Orthorhombic Li2TlGaSe4 from first principles

This crystal was built from Li2TlGaSe4 (I-4) by rearranging the Li and Tl atoms into a pattern of space group Aem2.

Method
PBEsol: plane-wave DFT (VASP), gave the structure
HSE06: hybrid DFT (VASP), at the PBEsol geometry
PET-OMAD-S: machine-learned potential, relaxed for itself

Computing times, on virtual CPUs of a shared Intel Xeon server
Method | k-points | One run
PBEsol (VASP) | 4×4×3 | not given
r2SCAN (GPAW) | 4×4×3 | 5.2 min on 8 CPUs
OFR2 (VASP) | 4×4×3 | not given
CAM-B3LYP (VASP) | 2×2×2 | not given
HSE06 (VASP) | 2×2×2 | not given
PET-OMAD-S | n/a | under 1 s on 1 CPU
One run is the wall time to compute the 16-atom cell from scratch, at fixed geometry with those k-points, plus any analysis of its bands, orbitals and charges, which differs between methods.

Spin-orbit coupling is left out of the properties listed below, though the crystal holds Tl.

Structure
{"space_group": "Aem2 (No. 39)", "abc_angstrom": [8.367, 8.467, 11.292], "angles": [90, 90, 90], "sites": [["Li", "4a", 0, 0, 0.4858], ["Tl", "4b", 0.5, 0, 0.0103], ["Li", "4c", 0.2218, 0.25, 0.2496], ["Ga", "4c", 0.241, 0.25, 0.7521], ["Se", "8d", 0.2339, 0.0113, 0.6335], ["Se", "4c", 0.0202, 0.25, 0.8771], ["Se", "4c", 0.4989, 0.25, 0.3581]]}

Properties
Property | PBEsol | HSE06 | PET-OMAD-S
Band gap (eV) | 0.80 | 1.65 | n/a
Formation energy (eV/atom) | −0.710 | n/a | −0.708
Volume per atom (Å³) | 25.00 | n/a | 24.97
Bulk modulus (GPa) | n/a | n/a | 32

In PBEsol the gap is direct in this ordered cell; the valence edge is mainly Se p; the conduction edge is mainly Se p and Tl s. CAM-B3LYP typically makes a semiconductor's gap 2.5 eV too wide. The hybrid CAM-B3LYP in the program VASP disagrees on the band gap, giving 4.22 eV.

Stability
At 0 K, PET-OMAD-S finds no imaginary vibration at the zone centre. In PBEsol another ordering, of space group C2, lies 28 meV/atom lower.